Crystal record: Cu2Al2SO3 (Pm)

Cu2Al2SO3 was built from CuAlO2 (R-3m) by replacing 25% of the O by S in an ordered pattern.

How was it computed?
Structure relaxed by r2SCAN in our DFT code. Also run on that structure: the hybrid HSE06 (VASP). Relaxed separately: PBEsol (our DFT code).

Computing times, on virtual CPUs of a shared AMD EPYC server
Method | k-points | One run
r2SCAN (our DFT code) | 9×6×5 | 67 s on 1 CPU
PBEsol (our DFT code) | 9×6×5 | 55 s on 1 CPU
r2SCAN (our DFT code, second run) | 9×6×5 | 37 s on 1 CPU
HSE06 (VASP) | 5×3×3 | not given
DSH (VASP) | 5×3×3 | not given
One run is the wall time to compute the 8-atom cell from scratch, at fixed geometry with those k-points, plus any analysis of its bands, orbitals and charges, which differs between methods. One run of DSH (VASP) leaves out the run for its permittivity.

The cell's proportions changed by 27% as it relaxed. A machine-learned potential finds that this structure, once disturbed, distorts and gains at least 25 meV per atom. The formation energy's elemental references include the S8 molecule.

Where are the atoms?
The crystal is monoclinic (Pm). Its primitive cell in JSON:
{"lattice_angstrom": [[3.032, 0.0, 0.0], [0.0, -5.0835, 0.5806], [0.0, 2.3589, -6.0983]], "species": ["S", "O", "O", "O", "Al", "Al", "Cu", "Cu"], "fractional": [[0.0, 0.0305, 0.7602], [0.5, 0.4402, 0.6373], [0.0, 0.0786, 0.3323], [0.5, 0.6011, 0.3275], [0.5, 0.0203, 0.4761], [0.0, 0.5036, 0.4849], [0.0, 0.8698, 0.0073], [0.5, 0.4559, 0.9744]]}

What does the calculation predict?
Property | r2SCAN | HSE06 | PBEsol
Band gap (eV) | 0.42 | 1.19 | 0.00
Formation energy (eV/atom) | −1.737 | n/a | −1.603
Volume per atom (Å³) | 11.23 | n/a | 11.12
Bulk modulus (GPa) | n/a | n/a | 138

In r2SCAN the valence edge is mainly S p and Cu d.

What is known of its stability?
At 0 K, r2SCAN finds no imaginary vibration at the zone centre.